Relaxed structures: InSbSeTe2

Biaxial strain was applied to InSbSeTe2 in the (001) plane. Positive strain is tensile. Indices refer to the conventional cell of the ordered crystal (Imm2). The atoms and the rest of the lattice relaxed, so that the only stress is the imposed one.

InSbSeTe2 (Imm2), -1.2% biaxial strain in the (001) plane, relaxed in PBEsol (VASP):
{"group": "Imm2", "cell": {"a": 4.21, "b": 5.982, "c": 22.282}, "sites": [["In", "2b", 0, 0.5, 0.1067], ["In", "2b", 0, 0.5, 0.2927], ["Sb", "2b", 0, 0.5, 0.6941], ["Sb", "2b", 0, 0.5, 0.8997], ["Se", "2a", 0, 0, 0.1107], ["Se", "2a", 0, 0, 0.6997], ["Te", "2a", 0, 0, 0.2981], ["Te", "2a", 0, 0, 0.5008], ["Te", "2a", 0, 0, 0.8903], ["Te", "2b", 0, 0.5, 0.5072]]}

InSbSeTe2 (Imm2), +1.2% biaxial strain in the (001) plane, relaxed in PBEsol (VASP):
{"group": "Imm2", "cell": {"a": 4.312, "b": 6.127, "c": 21.802}, "sites": [["In", "2b", 0, 0.5, 0.1074], ["In", "2b", 0, 0.5, 0.2931], ["Sb", "2b", 0, 0.5, 0.6934], ["Sb", "2b", 0, 0.5, 0.8989], ["Se", "2a", 0, 0, 0.1107], ["Se", "2a", 0, 0, 0.7003], ["Te", "2a", 0, 0, 0.2982], ["Te", "2a", 0, 0, 0.5007], ["Te", "2a", 0, 0, 0.8907], ["Te", "2b", 0, 0.5, 0.5066]]}

InSbSeTe2 (Imm2), +2.4% biaxial strain in the (001) plane, relaxed in PBEsol (VASP):
{"group": "Imm2", "cell": {"a": 4.363, "b": 6.2, "c": 21.554}, "sites": [["In", "2b", 0, 0.5, 0.1077], ["In", "2b", 0, 0.5, 0.2934], ["Sb", "2b", 0, 0.5, 0.693], ["Sb", "2b", 0, 0.5, 0.8984], ["Se", "2a", 0, 0, 0.1104], ["Se", "2a", 0, 0, 0.7007], ["Te", "2a", 0, 0, 0.2981], ["Te", "2a", 0, 0, 0.5004], ["Te", "2a", 0, 0, 0.8915], ["Te", "2b", 0, 0.5, 0.5062]]}

InSbSeTe2 (Imm2), +2.4% biaxial strain in the (001) plane, other dimensions held, relaxed in PBEsol (VASP):
{"group": "Imm2", "cell": {"a": 4.363, "b": 6.2, "c": 22.038}, "sites": [["In", "2b", 0, 0.5, 0.1077], ["In", "2b", 0, 0.5, 0.2935], ["Sb", "2b", 0, 0.5, 0.6932], ["Sb", "2b", 0, 0.5, 0.8986], ["Se", "2a", 0, 0, 0.1119], ["Se", "2a", 0, 0, 0.7011], ["Te", "2a", 0, 0, 0.2985], ["Te", "2a", 0, 0, 0.499], ["Te", "2a", 0, 0, 0.8907], ["Te", "2b", 0, 0.5, 0.5057]]}
